Crystal record: Ti4Al3Si (I4/mmm)

This crystal was modelled from TiAl (P4/mmm) by replacing 25% of the Al by Si in an ordered pattern.

How was it computed?
We optimised the atoms and lattice with plane-wave r2SCAN in VASP, keeping the symmetry. For comparison we relaxed it with PBEsol (VASP).

Computing times, on virtual CPUs of a shared AMD EPYC server
Method | k-points | One run
r2SCAN (VASP) | 9×9×9 | 5.2 min on 2 CPUs
PBEsol (VASP) | 9×9×9 | 3.4 min on 1 CPU
OFR2 (VASP) | 9×9×9 | 2.4 min on 2 CPUs
One run is the wall time to compute the 8-atom cell from scratch, at fixed geometry with those k-points, plus any analysis of its bands, orbitals and charges, which differs between methods.

The thermal expansion is from quasi-harmonic theory to first order, for the perfect crystal. Against 74 measured crystals, r2SCAN's mean coefficient was typically 10% off, and one time in ten 30% or more. PBEsol's was no worse, at 9% and 21%. The phonons were computed in supercells, with k-meshes of their own and a smearing of 0.3 eV. The learned potential's expansion is only a rough guide: typically 10% off PBEsol's, and at times a third or more. A metal's electrons add a small part, which the learned potential leaves out. The heat capacity is that of harmonic phonons and any free electrons at the static lattice, with the work of expansion. Against 65 measured crystals, the heat capacity in r2SCAN or PBEsol was typically 1.5% off, and one time in ten 5% or more.

Where are the atoms?
The crystal is tetragonal (I4/mmm). Its primitive cell in JSON:
{"lattice_angstrom": [[0.0, 5.5672, 0.0], [-5.5672, 0.0, 0.0], [2.7836, 2.7836, 4.0053]], "species": ["Si", "Al", "Al", "Al", "Ti", "Ti", "Ti", "Ti"], "fractional": [[0.0, 0.0, 0.5], [0.0, 0.5, 0.5], [0.5, 0.0, 0.5], [0.5, 0.5, 0.5], [0.0, 0.0, 0.0], [0.0, 0.5, 0.0], [0.5, 0.0, 0.0], [0.5, 0.5, 0.0]]}

What is known of its stability?
At 0 K, r2SCAN finds no imaginary vibration at the zone centre.

What does the calculation predict?
Formation energy (eV/atom): r2SCAN gives −0.492, PBEsol gives −0.481
Volume per atom (Å³): r2SCAN gives 15.52, PBEsol gives 15.23
Mean linear thermal expansion coefficient at 300 K (10⁻⁶/K): r2SCAN gives 8.90, PBEsol gives 9.32
Heat capacity at constant pressure at 300 K (J/(K·mol of atoms)): r2SCAN gives 22.7, PBEsol gives 22.9

It has no band gap in r2SCAN, and the states at the Fermi level are mainly Ti d.